Relaxed structures: BeSiN2

In BeSiN2, one Si atom in 8 was replaced by Na, Rh or Re. All runs used one cell of 32 atoms, in which the atoms and the lattice relaxed.

Na substituting for Si in BeSiN2 (Pna21), 1 in 8, spin-polarized, relaxed in PBEsol:
32
Lattice="-5.033 -0.0019 -4.7122 5.0525 -0.0007 -4.7329 0.0091 -5.7922 -4.7242" pbc="T T T"
N 0.45 -5.064 -12.412
Si -0.44 -3.654 -11.831
N -2.935 -5.125 -10.054
N 2.086 -5.055 -10.065
N -0.576 -3.874 -10.119
Be 2.973 -3.638 -9.451
Na 0.519 -2.172 -9.468
Be 0.424 -5.047 -9.443
Be -2.094 -3.643 -9.439
N 0.445 -5.03 -7.677
N -2.067 -3.665 -7.669
N 2.932 -3.629 -7.693
N -2.099 -0.686 -7.696
N 0.415 -2.16 -7.327
Si -2.955 -5.07 -7.099
Si 2.097 -5.064 -7.108
Be -2.864 -2.177 -7.107
Be 2.11 -2.175 -7.061
Be -0.403 -0.708 -7.063
Si -0.427 -3.641 -7.048
N -2.559 -2.195 -5.438
N 4.476 -0.467 -5.44
N -0.373 -3.625 -5.27
N 2.123 -2.159 -5.253
N -0.374 -0.725 -5.248
Be 0.415 -5.084 -4.719
Si 0.457 -2.178 -4.706
Si -2.04 -0.709 -4.725
Si 2.93 -0.685 -4.74
N -2.15 -0.717 -2.975
N 0.405 -2.196 -2.913
Be -0.443 -0.699 -2.376

Na substituting for Si in BeSiN2 (Pna21), 1 in 8, spin-polarized, relaxed in r2SCAN:
32
Lattice="-5.0336 -0.0022 -4.7106 5.0553 0 -4.7336 0.0096 -5.7935 -4.7234" pbc="T T T"
N 0.456 -5.057 -12.403
Si -0.436 -3.654 -11.828
N -2.931 -5.134 -10.056
N 2.094 -5.063 -10.067
N -0.567 -3.861 -10.117
Na 0.533 -2.166 -9.484
Be 0.424 -5.052 -9.443
Be -2.093 -3.642 -9.437
Be 2.984 -3.647 -9.448
N 0.45 -5.027 -7.668
N -2.062 -3.671 -7.661
N 2.94 -3.639 -7.686
N -2.106 -0.684 -7.699
N 0.41 -2.165 -7.352
Si -2.955 -5.07 -7.096
Si 2.098 -5.067 -7.105
Be -2.863 -2.18 -7.113
Be 2.11 -2.175 -7.063
Be -0.4 -0.709 -7.064
Si -0.423 -3.643 -7.049
N -2.555 -2.191 -5.429
N 4.469 -0.475 -5.429
N -0.366 -3.616 -5.279
N 2.113 -2.153 -5.251
N -0.378 -0.732 -5.242
Be 0.415 -5.079 -4.719
Si 0.452 -2.178 -4.699
Si -2.034 -0.698 -4.719
Si 2.921 -0.689 -4.736
N -2.155 -0.71 -2.978
N 0.4 -2.202 -2.912
Be -0.443 -0.701 -2.374

Na substituting for Si in BeSiN2 (Pna21), 1 in 8, spin-polarized, relaxed in r2SCAN+D3(BJ):
32
Lattice="-5.0153 -0.0009 -4.6921 5.038 0.0014 -4.7161 0.01 -5.7691 -4.7038" pbc="T T T"
N 0.453 -5.035 -12.355
Si -0.433 -3.634 -11.777
N -0.561 -3.838 -10.072
N -2.924 -5.109 -10.013
N 2.088 -5.039 -10.025
Be 0.424 -5.027 -9.405
Be -2.084 -3.626 -9.4
Be 2.973 -3.632 -9.411
Na 0.536 -2.149 -9.445
N 2.929 -3.62 -7.657
N -2.096 -0.681 -7.667
N 0.447 -5.008 -7.639
N -2.057 -3.653 -7.633
N 0.411 -2.153 -7.324
Si -2.945 -5.049 -7.067
Si 2.09 -5.045 -7.076
Be -2.855 -2.17 -7.086
Si -0.423 -3.627 -7.024
Be 2.105 -2.166 -7.036
Be -0.399 -0.703 -7.037
N -2.546 -2.184 -5.409
N 4.456 -0.472 -5.411
N -0.367 -3.603 -5.258
N 2.107 -2.147 -5.233
N -0.375 -0.726 -5.225
Be 0.416 -5.057 -4.699
Si 0.452 -2.169 -4.682
Si -2.026 -0.694 -4.701
Si 2.911 -0.687 -4.718
N -2.146 -0.71 -2.965
N 0.402 -2.19 -2.899
Be -0.44 -0.699 -2.368

Rh substituting for Si in BeSiN2 (Pna21), 1 in 8, spin-polarized, relaxed in HSE06:
32
Lattice="-5.0531 -0.0264 -4.6619 5.0444 0.0159 -4.6527 -0.0286 -5.7671 -4.6636" pbc="T T T"
N 0.4 -5.042 -12.218
Si -0.51 -3.662 -11.666
N -2.985 -5.105 -9.908
N 2.064 -5.029 -9.902
N -0.602 -3.751 -9.926
Rh 0.474 -2.192 -9.483
Be 0.372 -5.059 -9.306
Be -2.176 -3.641 -9.308
Be 2.97 -3.608 -9.312
N 0.401 -5.026 -7.553
N -2.109 -3.649 -7.551
N 2.906 -3.624 -7.568
N -2.135 -0.709 -7.577
N 0.392 -2.175 -7.508
Si -2.995 -5.05 -6.998
Si 2.049 -5.04 -6.993
Si -0.452 -3.611 -6.992
Be -2.866 -2.182 -6.989
Be 2.073 -2.154 -6.987
Be -0.41 -0.73 -6.989
N -2.691 -2.153 -5.282
N 4.511 -0.597 -5.268
N -0.386 -3.59 -5.23
N 2.066 -2.134 -5.192
N -0.391 -0.727 -5.19
Be 0.391 -5.044 -4.657
Si -2.045 -0.703 -4.653
Si 2.899 -0.698 -4.653
Si 0.422 -2.163 -4.629
N -2.139 -0.704 -2.913
N 0.37 -2.199 -2.839
Be -0.464 -0.689 -2.336

Rh substituting for Si in BeSiN2 (Pna21), 1 in 8, spin-polarized, relaxed in PBEsol:
32
Lattice="-5.0597 -0.0245 -4.676 5.0489 0.015 -4.6645 -0.028 -5.776 -4.6761" pbc="T T T"
N 0.395 -5.052 -12.255
Si -0.51 -3.664 -11.693
N -2.993 -5.106 -9.932
N 2.063 -5.035 -9.924
N -0.605 -3.765 -9.949
Rh 0.479 -2.189 -9.512
Be 0.376 -5.061 -9.328
Be -2.182 -3.645 -9.331
Be 2.968 -3.62 -9.333
N 0.398 -5.039 -7.578
N -2.118 -3.65 -7.577
N 2.907 -3.624 -7.59
N -2.135 -0.714 -7.593
N 0.398 -2.172 -7.524
Si -2.999 -5.058 -7.016
Si 2.051 -5.047 -7.011
Si -0.454 -3.614 -7.016
Be -2.881 -2.186 -7.011
Be 2.077 -2.158 -7.008
Be -0.414 -0.729 -7.01
N -2.691 -2.164 -5.301
N 4.517 -0.585 -5.288
N -0.393 -3.599 -5.244
N 2.073 -2.145 -5.212
N -0.39 -0.723 -5.211
Be 0.392 -5.057 -4.666
Si -2.051 -0.703 -4.664
Si 2.904 -0.702 -4.663
Si 0.423 -2.166 -4.645
N -2.138 -0.71 -2.917
N 0.376 -2.197 -2.846
Be -0.463 -0.69 -2.342

Rh substituting for Si in BeSiN2 (Pna21), 1 in 8, spin-polarized, relaxed in r2SCAN:
32
Lattice="-5.0604 -0.0266 -4.6792 5.0511 0.0163 -4.6693 -0.0293 -5.7819 -4.6806" pbc="T T T"
N 0.401 -5.053 -12.263
Si -0.509 -3.671 -11.708
N -0.607 -3.774 -9.97
N -2.989 -5.121 -9.948
N 2.066 -5.044 -9.942
Rh 0.471 -2.197 -9.51
Be 0.371 -5.071 -9.34
Be -2.178 -3.652 -9.342
Be 2.971 -3.617 -9.345
N 0.403 -5.036 -7.581
N -2.111 -3.66 -7.578
N 2.911 -3.634 -7.595
N -2.14 -0.709 -7.608
N 0.391 -2.18 -7.519
Si -2.998 -5.063 -7.024
Si 2.053 -5.053 -7.018
Si -0.452 -3.621 -7.015
Be -2.872 -2.188 -7.015
Be 2.077 -2.159 -7.012
Be -0.41 -0.73 -7.013
N -0.386 -3.597 -5.251
N -2.691 -2.159 -5.304
N 4.511 -0.586 -5.291
N 2.07 -2.138 -5.209
N -0.393 -0.731 -5.206
Be 0.391 -5.058 -4.674
Si -2.051 -0.706 -4.669
Si 2.901 -0.698 -4.669
Si 0.422 -2.169 -4.647
N 0.369 -2.206 -2.854
N -2.144 -0.705 -2.927
Be -0.464 -0.691 -2.345

Rh substituting for Si in BeSiN2 (Pna21), 1 in 8, spin-polarized, relaxed in r2SCAN+D3(BJ):
32
Lattice="-5.0423 -0.0275 -4.6605 5.034 0.017 -4.6516 -0.0297 -5.7606 -4.6625" pbc="T T T"
N 0.398 -5.037 -12.217
Si -0.508 -3.658 -11.662
N -2.982 -5.1 -9.907
N 2.057 -5.022 -9.901
N -0.607 -3.765 -9.929
Rh 0.472 -2.191 -9.478
Be 0.37 -5.053 -9.303
Be -2.173 -3.639 -9.305
Be 2.961 -3.604 -9.309
N 0.399 -5.019 -7.553
N 2.898 -3.617 -7.567
N -2.129 -0.708 -7.575
N -2.106 -3.645 -7.55
N 0.392 -2.171 -7.491
Si -2.989 -5.045 -6.996
Si 2.045 -5.033 -6.991
Si -0.452 -3.607 -6.989
Be -2.862 -2.18 -6.988
Be 2.07 -2.15 -6.986
Be -0.409 -0.728 -6.986
N -2.678 -2.152 -5.286
N 4.499 -0.58 -5.272
N -0.386 -3.586 -5.229
N 2.065 -2.132 -5.19
N -0.389 -0.727 -5.188
Be 0.389 -5.04 -4.656
Si -2.043 -0.702 -4.651
Si 2.893 -0.695 -4.651
Si 0.423 -2.161 -4.628
N -2.135 -0.705 -2.913
N 0.37 -2.196 -2.839
Be -0.462 -0.688 -2.336

Re substituting for Si in BeSiN2 (Pna21), 1 in 8, spin-polarized, relaxed in HSE06:
32
Lattice="-5.0519 0.0009 -4.6588 5.0484 -0.0155 -4.6549 0.0077 -5.7892 -4.6657" pbc="T T T"
N 0.441 -5.07 -12.227
Si -0.474 -3.701 -11.661
N -2.946 -5.133 -9.9
N 2.081 -5.065 -9.903
N -0.528 -3.783 -9.929
Re 0.481 -2.139 -9.585
Be 0.405 -5.09 -9.299
Be -2.13 -3.661 -9.296
Be 3.005 -3.661 -9.305
N 2.936 -3.664 -7.559
N -2.136 -0.701 -7.566
N 0.433 -5.043 -7.548
N -2.073 -3.656 -7.548
N 0.403 -2.179 -7.534
Si -2.961 -5.058 -6.998
Si 2.08 -5.08 -6.989
Si -0.407 -3.608 -6.995
Be -2.837 -2.188 -7.003
Be 2.076 -2.175 -6.987
Be -0.382 -0.749 -6.985
N -2.702 -2.182 -5.275
N 4.479 -0.587 -5.279
N -0.36 -3.601 -5.221
N 2.089 -2.159 -5.182
N -0.383 -0.748 -5.181
Be 0.415 -5.038 -4.653
Si -2.028 -0.707 -4.65
Si 0.441 -2.177 -4.62
Si 2.883 -0.696 -4.645
N -2.14 -0.695 -2.914
N 0.385 -2.211 -2.822
Be -0.478 -0.656 -2.338

Re substituting for Si in BeSiN2 (Pna21), 1 in 8, spin-polarized, relaxed in PBEsol:
32
Lattice="-5.0557 0.0039 -4.6664 5.0547 -0.0129 -4.6652 0.0092 -5.7937 -4.6712" pbc="T T T"
N 0.442 -5.072 -12.248
Si -0.469 -3.695 -11.669
N -2.949 -5.127 -9.909
N 2.085 -5.062 -9.911
N -0.533 -3.792 -9.929
Re 0.48 -2.136 -9.627
Be 0.412 -5.093 -9.307
Be -2.136 -3.657 -9.303
Be 3.01 -3.663 -9.316
N 0.433 -5.052 -7.562
N -2.081 -3.651 -7.562
N 2.939 -3.657 -7.572
N 0.409 -2.175 -7.573
N -2.131 -0.702 -7.572
Si -2.963 -5.06 -7.003
Si 2.085 -5.081 -6.997
Si -0.407 -3.607 -7.014
Be -2.847 -2.186 -7.011
Be 2.083 -2.174 -7.007
Be -0.383 -0.745 -7.004
N -2.702 -2.186 -5.284
N 4.491 -0.578 -5.291
N -0.362 -3.606 -5.231
N 2.096 -2.164 -5.2
N -0.379 -0.743 -5.201
Be 0.422 -5.041 -4.654
Si -2.03 -0.703 -4.654
Si 0.443 -2.177 -4.63
Si 2.889 -0.696 -4.649
N -2.136 -0.699 -2.912
N 0.391 -2.205 -2.825
Be -0.471 -0.658 -2.341

Re substituting for Si in BeSiN2 (Pna21), 1 in 8, spin-polarized, relaxed in r2SCAN:
32
Lattice="-5.0588 0.0005 -4.6752 5.0557 -0.0147 -4.6717 0.0073 -5.8012 -4.6821" pbc="T T T"
N 0.444 -5.077 -12.269
Si -0.471 -3.704 -11.7
N -0.532 -3.795 -9.966
N -2.949 -5.145 -9.939
N 2.085 -5.077 -9.941
Re 0.48 -2.145 -9.608
Be 0.405 -5.101 -9.332
Be -2.133 -3.669 -9.328
Be 3.009 -3.669 -9.338
N 0.436 -5.051 -7.574
N -2.075 -3.665 -7.574
N 2.942 -3.672 -7.585
N 0.403 -2.183 -7.553
N -2.141 -0.701 -7.596
Si -2.964 -5.068 -7.022
Si 2.085 -5.09 -7.014
Si -0.407 -3.617 -7.018
Be -2.844 -2.192 -7.028
Be 2.082 -2.178 -7.011
Be -0.383 -0.748 -7.01
N -2.705 -2.186 -5.293
N 4.484 -0.587 -5.297
N -0.36 -3.608 -5.243
N 2.091 -2.161 -5.201
N -0.386 -0.751 -5.2
Be 0.415 -5.048 -4.669
Si -2.033 -0.708 -4.666
Si 2.886 -0.697 -4.661
Si 0.44 -2.182 -4.639
N -2.144 -0.695 -2.927
N 0.384 -2.216 -2.841
Be -0.476 -0.66 -2.346

Re substituting for Si in BeSiN2 (Pna21), 1 in 8, spin-polarized, relaxed in r2SCAN+D3(BJ):
32
Lattice="-5.041 0.0014 -4.6563 5.039 -0.0144 -4.654 0.0081 -5.7785 -4.663" pbc="T T T"
N 0.441 -5.058 -12.222
Si -0.469 -3.689 -11.652
N -2.941 -5.123 -9.896
N 2.077 -5.054 -9.899
N -0.532 -3.783 -9.922
Re 0.482 -2.135 -9.578
Be 0.405 -5.08 -9.293
Be -2.127 -3.653 -9.29
Be 3 -3.655 -9.3
N 2.931 -3.654 -7.556
N -2.129 -0.698 -7.563
N 0.433 -5.033 -7.545
N -2.069 -3.649 -7.545
N 0.404 -2.172 -7.526
Si 2.078 -5.07 -6.986
Si -2.954 -5.048 -6.993
Si -0.405 -3.602 -6.991
Be -2.833 -2.183 -7.001
Be 2.076 -2.17 -6.985
Be -0.382 -0.744 -6.983
N -2.69 -2.18 -5.275
N 4.47 -0.579 -5.279
N -0.359 -3.595 -5.221
N 2.087 -2.155 -5.182
N -0.381 -0.746 -5.181
Be 0.415 -5.029 -4.65
Si 0.44 -2.173 -4.62
Si -2.024 -0.704 -4.647
Si 2.878 -0.694 -4.642
N -2.135 -0.695 -2.913
N 0.386 -2.204 -2.826
Be -0.474 -0.657 -2.338
